Relaxed structures: MnNiAl2

Films of MnNiAl2 with (110) faces were cut to different thicknesses. Each has the bulk's composition, and bare surfaces. The in-plane lattice was held at the bulk's, and all atoms relaxed.

MnNiAl2 (P4/mmm), spin-polarized, relaxed in PBE:
{"group": "P4/mmm", "cell": {"a": 2.8, "c": 6.426}, "sites": [["Al", "2g", 0, 0, 0.2619], ["Mn", "1c", 0.5, 0.5, 0], ["Ni", "1d", 0.5, 0.5, 0.5]]}

The (110) surface of MnNiAl2 (P4/mmm), 4.0 Å film, spin-polarized, relaxed in PBE:
8
Lattice="6.426 0 0 0 3.9599 0 0 0 14.98" pbc="T T F"
Al 1.78 1.98 6.44
Al 4.646 1.98 6.44
Ni 3.213 0 6.511
Mn 0 0 6.596
Mn 0 1.98 8.384
Al 1.78 0 8.54
Al 4.646 0 8.54
Ni 3.213 1.98 8.469

The (110) surface of MnNiAl2 (P4/mmm), 5.9 Å film, spin-polarized, relaxed in PBE:
12
Lattice="6.426 0 0 0 3.9599 0 0 0 16.9599" pbc="T T F"
Al 1.755 1.98 6.393
Al 4.671 1.98 6.393
Mn 0 0 6.564
Ni 3.213 0 6.553
Al 1.745 0 8.48
Al 4.681 0 8.48
Mn 0 1.98 8.48
Ni 3.213 1.98 8.48
Mn 0 0 10.396
Ni 3.213 0 10.407
Al 1.755 1.98 10.567
Al 4.671 1.98 10.567

The (110) surface of MnNiAl2 (P4/mmm), 7.9 Å film, spin-polarized, relaxed in PBE:
16
Lattice="6.426 0 0 0 3.9599 0 0 0 18.9399" pbc="T T F"
Al 1.757 1.98 6.39
Al 4.669 1.98 6.39
Mn 0 0 6.573
Ni 3.213 0 6.568
Al 1.709 0 8.464
Al 4.717 0 8.464
Mn 0 1.98 8.457
Ni 3.213 1.98 8.51
Ni 3.213 0 10.43
Mn 0 0 10.483
Al 1.709 1.98 10.475
Al 4.717 1.98 10.475
Mn 0 1.98 12.367
Ni 3.213 1.98 12.372
Al 1.757 0 12.55
Al 4.669 0 12.55

The (110) surface of MnNiAl2 (P4/mmm), 9.9 Å film, spin-polarized, relaxed in PBE:
20
Lattice="6.426 0 0 0 3.9599 0 0 0 20.9199" pbc="T T F"
Al 1.757 1.98 6.399
Al 4.669 1.98 6.399
Mn 0 0 6.571
Ni 3.213 0 6.57
Al 1.704 0 8.464
Al 4.722 0 8.464
Mn 0 1.98 8.453
Ni 3.213 1.98 8.528
Mn 0 0 10.46
Ni 3.213 0 10.46
Al 1.67 1.98 10.46
Al 4.756 1.98 10.46
Ni 3.213 1.98 12.392
Al 1.704 0 12.456
Al 4.722 0 12.456
Mn 0 1.98 12.467
Mn 0 0 14.349
Ni 3.213 0 14.349
Al 1.757 1.98 14.521
Al 4.669 1.98 14.521
